Relaxed structures: CdSO4

Films of CdSO4 with (100) faces were cut to different thicknesses. Each has the bulk's composition, and bare surfaces. The in-plane lattice was held at the bulk's, and all atoms relaxed.

The (100) surface of CdSO4 (Pmn21), 6.6 Å film, relaxed in PBE (VASP):
12
Lattice="4.8573 0 0 0 4.8878 0 0 0 18.6725" pbc="T T F"
O 0.794 2.085 6.516
O 2.992 1.582 7.498
O 1.293 4.774 7.526
S 1.518 1.358 7.581
Cd 4.258 3.451 7.781
O 0.996 1.923 8.904
O 3.861 4.367 9.769
Cd 0.6 1.007 10.891
O 3.565 2.33 11.147
S 3.339 3.802 11.092
O 1.865 4.026 11.175
O 4.064 4.529 12.157

The (100) surface of CdSO4 (Pmn21), 9.9 Å film, relaxed in PBE (VASP):
18
Lattice="4.8573 0 0 0 4.8878 0 0 0 21.9663" pbc="T T F"
O 0.83 2.085 6.506
O 3.019 1.62 7.53
O 1.357 4.777 7.506
S 1.548 1.368 7.583
Cd 4.319 3.477 7.767
O 0.981 1.901 8.895
O 3.939 4.395 9.792
Cd 0.7 1.119 10.983
O 3.485 2.279 10.983
S 3.278 3.746 10.983
O 1.823 4.02 10.983
O 3.939 4.395 12.174
O 0.981 1.901 13.071
Cd 4.319 3.477 14.199
S 1.548 1.368 14.383
O 3.019 1.62 14.436
O 1.357 4.777 14.46
O 0.83 2.085 15.46

The (100) surface of CdSO4 (Pmn21), 13.2 Å film, relaxed in PBE (VASP):
24
Lattice="4.8573 0 0 0 4.8878 0 0 0 25.2602" pbc="T T F"
O 0.796 2.093 6.504
O 2.984 1.627 7.528
O 1.319 4.787 7.508
S 1.514 1.378 7.582
Cd 4.282 3.485 7.764
O 0.948 1.916 8.893
O 3.917 4.395 9.794
Cd 0.642 1.119 10.971
O 3.438 2.275 10.968
S 3.257 3.747 10.988
O 1.807 4.043 11
O 3.944 4.369 12.174
O 0.914 1.925 13.086
S 1.601 1.303 14.272
O 3.05 1.599 14.26
Cd 4.215 3.563 14.289
O 1.42 4.719 14.293
O 0.94 1.951 15.467
O 3.909 4.36 16.367
Cd 0.576 1.041 17.496
S 3.344 3.822 17.678
O 1.873 4.071 17.732
O 3.538 2.343 17.752
O 4.061 4.537 18.757
